Relaxed structures: Hf2SnS4Se2

In Hf2SnS4Se2, every Sn atom was replaced by Ti or Zr. Each began in the structure of Hf2SnS4Se2, and the atoms and the lattice relaxed within its symmetry.

Hf2SnS4Se2 (P-3m1), relaxed in r2SCAN+D3(BJ) (VASP):
{"group": "P-3m1", "cell": {"a": 3.685, "c": 18.046}, "sites": [["Hf", "2c", 0, 0, 0.1612], ["S", "2d", "1/3", "2/3", 0.239], ["S", "2d", "1/3", "2/3", 0.9166], ["Se", "2d", "1/3", "2/3", 0.5897], ["Sn", "1b", 0, 0, 0.5]]}

Hf2SnS4Se2 (P-3m1), relaxed in rev-vdW-DF2 (VASP):
{"group": "P-3m1", "cell": {"a": 3.689, "c": 17.944}, "sites": [["Hf", "2c", 0, 0, 0.1607], ["S", "2d", "1/3", "2/3", 0.2399], ["S", "2d", "1/3", "2/3", 0.9183], ["Se", "2d", "1/3", "2/3", 0.5921], ["Sn", "1b", 0, 0, 0.5]]}

Hf2TiS4Se2 (P-3m1), relaxed in r2SCAN+D3(BJ) (VASP):
{"group": "P-3m1", "cell": {"a": 3.595, "c": 17.798}, "sites": [["Hf", "2c", 0, 0, 0.1651], ["S", "2d", "1/3", "2/3", 0.2463], ["S", "2d", "1/3", "2/3", 0.9161], ["Se", "2d", "1/3", "2/3", 0.5842], ["Ti", "1b", 0, 0, 0.5]]}

Hf2TiS4Se2 (P-3m1), relaxed in rev-vdW-DF2 (VASP):
{"group": "P-3m1", "cell": {"a": 3.585, "c": 17.71}, "sites": [["Hf", "2c", 0, 0, 0.1649], ["S", "2d", "1/3", "2/3", 0.2478], ["S", "2d", "1/3", "2/3", 0.9179], ["Se", "2d", "1/3", "2/3", 0.5859], ["Ti", "1b", 0, 0, 0.5]]}

Hf2ZrS4Se2 (P-3m1), relaxed in rev-vdW-DF2 (VASP):
{"group": "P-3m1", "cell": {"a": 3.659, "c": 17.828}, "sites": [["Hf", "2c", 0, 0, 0.1625], ["S", "2d", "1/3", "2/3", 0.2429], ["S", "2d", "1/3", "2/3", 0.9179], ["Se", "2d", "1/3", "2/3", 0.5922], ["Zr", "1b", 0, 0, 0.5]]}

Hf2TiS4Se2 (P-3m1), held on the lattice of Hf2SnS4Se2, relaxed in r2SCAN+D3(BJ) (VASP):
{"group": "P-3m1", "cell": {"a": 3.686, "c": 18.044}, "sites": [["Hf", "2c", 0, 0, 0.1655], ["S", "2d", "1/3", "2/3", 0.2435], ["S", "2d", "1/3", "2/3", 0.9125], ["Se", "2d", "1/3", "2/3", 0.5812], ["Ti", "1b", 0, 0, 0.5]]}

Hf2TiS4Se2 (P-3m1), held on the lattice of Hf2SnS4Se2, relaxed in rev-vdW-DF2 (VASP):
{"group": "P-3m1", "cell": {"a": 3.69, "c": 17.936}, "sites": [["Hf", "2c", 0, 0, 0.1652], ["S", "2d", "1/3", "2/3", 0.2446], ["S", "2d", "1/3", "2/3", 0.914], ["Se", "2d", "1/3", "2/3", 0.5828], ["Ti", "1b", 0, 0, 0.5]]}
